Tetragonal K4Ta3NbN8 from first principles

This crystal was modelled from KTaN2 (I-42d) by replacing 25% of the Ta by Nb in an ordered pattern.

Method
VASP relaxed the cell in r2SCAN, with PBE PAW potentials (N, K_sv, Nb_sv, Ta_pv), a 520 eV cutoff, Gaussian smearing of 0.02 eV. That geometry also served for the hybrid HSE06 (VASP). A copy was also relaxed with PBEsol (VASP).

Computing times, on virtual CPUs of a shared Intel Xeon server
Method | k-points | One run
r2SCAN (VASP) | 5×5×3 | 4 min on 2 CPUs
PBEsol (VASP) | 5×5×3 | 4.4 min on 1 CPU
HSE06 (VASP) | 3×3×2 | 5.7 min on 16 CPUs
One run is the wall time to compute the 16-atom cell from scratch, at fixed geometry with those k-points, plus any analysis of its bands, orbitals and charges, which differs between methods.

Optical values are for the mean permittivity over polarisations, from direct transitions, broadened by 0.1 eV or more, and lack excitons, local fields and phonons. They have a k-mesh of their own (8×8×4), which can leave them a few per cent off. For HSE06 they come from the transitions of r2SCAN, all moved by the difference between the direct gaps, which can jump by a few tenths of an eV where that gap changes its k-point or its bands. The onset of absorption is not the band gap. In tests on known crystals, it was typically 23% too low in PBEsol and 8% too low in r2SCAN, but 9% too high with the hybrid HSE06. In tests on transparent crystals, the index at 589 nm was typically 11% too high in PBEsol and 6% too high in r2SCAN, and 3 or 4% off with the hybrid HSE06.

Structure
The crystal is tetragonal (P-4). Its primitive cell in extended XYZ format, in Å:
16
Lattice="-5.8394 0 0 0 -5.8394 0 0 0 8.6282" pbc="T T T"
N -4.38 -5.165 3.232
N -1.459 -2.245 7.552
N -2.245 -4.379 1.082
N -5.165 -1.461 5.391
N -4.38 -3.594 7.552
N -1.459 -0.675 3.232
N -0.675 -4.379 5.391
N -3.594 -1.461 1.082
K 0 -2.92 2.157
K -2.92 0 6.471
K 0 0 0.014
K -2.92 -2.92 4.301
Nb -2.92 0 2.157
Ta 0 -2.92 6.471
Ta 0 0 4.312
Ta -2.92 -2.92 0.002

Properties
Property | r2SCAN | HSE06 | PBEsol
Band gap (eV) | 2.82 | 3.49 | 2.47
Formation energy (eV/atom) | −1.117 | n/a | −0.961
Volume per atom (Å³) | 18.39 | n/a | 18.15
Onset of strong absorption (10 per μm), in eV | 3.14 | 3.75 | 2.80
Reflectance at 589 nm (%) | 19.4 | 16.9 | 23.1

In r2SCAN the gap is indirect; the valence edge is mainly N p; the conduction edge is mainly Nb d and Ta d.

Stability
At 0 K, the machine-learned potential PET-OMat-S finds no imaginary vibration in a supercell of 64 atoms.